Trigonal TiMo2Si3C6 from first principles

This crystal was built from NbMo2Si3C6 (P3m1; itself made from SiC by substitution) by replacing Nb by Ti.

r2SCAN: meta-GGA DFT (VASP), gave the structure
HSE06: hybrid DFT (VASP), at the r2SCAN geometry
PBEsol: plane-wave DFT (VASP), relaxed for itself
PET-OMat-S: machine-learned potential, relaxed for itself

Computing times, on virtual CPUs of a shared Intel Xeon server
Method | k-points | One run
r2SCAN (VASP) | 11×11×2 | not given
r2SCAN (GPAW) | 11×11×2 | 2.4 min on 6 CPUs
PBEsol (VASP) | 11×11×2 | not given
TASK (VASP) | 11×11×2 | not given
HSE06 (VASP) | 10×10×2 | not given
PET-OMat-S | n/a | under 1 s on 1 CPU
One run is the wall time to compute the 12-atom cell from scratch, at fixed geometry with those k-points, plus any analysis of its bands, orbitals and charges, which differs between methods. HSE06 (VASP) takes its exact exchange from every second k-point along each axis.

The formation energy's elemental references include diamond-cubic C. HSE06 tends to make a metal's bands too wide and its moments too large, so a GGA is often nearer to measurement. The density of states is a broadened average over interpolated bands, and can be 20% or more from the value at the Fermi level itself. A review of the runs doubts the density of states, as the average over energy may be far from the value at the Fermi level itself, and can even change the other way.

Property | Method and value
Formation energy (eV/atom) | r2SCAN gives 0.041, PBEsol gives 0.137, PET-OMat-S gives 0.118
Volume per atom (Å³) | r2SCAN gives 11.66, PBEsol gives 11.52, PET-OMat-S gives 11.75
Bulk modulus (GPa) | PET-OMat-S gives 191
Density of states within 0.4 eV of E_F (states/eV per atom) | r2SCAN gives 0.38, HSE06 gives 0.24, PBEsol gives 0.40

It has no band gap in r2SCAN, and the states at the Fermi level are mainly Mo d. It has none in HSE06 either.

At 0 K, PET-OMat-S finds no imaginary vibration in a supercell of 48 atoms. In r2SCAN it is unstable against its elements.

The crystal is trigonal, P3m1 (No. 156), with a = 3.143 Å, c = 16.349 Å. Its sites are C 1a (0, 0, 0.8886), 1a (0, 0, 0.3744), 1b (1/3, 2/3, 0.7047), 1c (2/3, 1/3, 0.1937), 1c (2/3, 1/3, 0.5520), 1b (1/3, 2/3, 0.0411); Si 1c (2/3, 1/3, 0.6682), 1b (1/3, 2/3, 0.1592), 1a (0, 0, 0.0049); Ti 1a (0, 0, 0.5023); Mo 1b (1/3, 2/3, 0.8335), 1c (2/3, 1/3, 0.3236).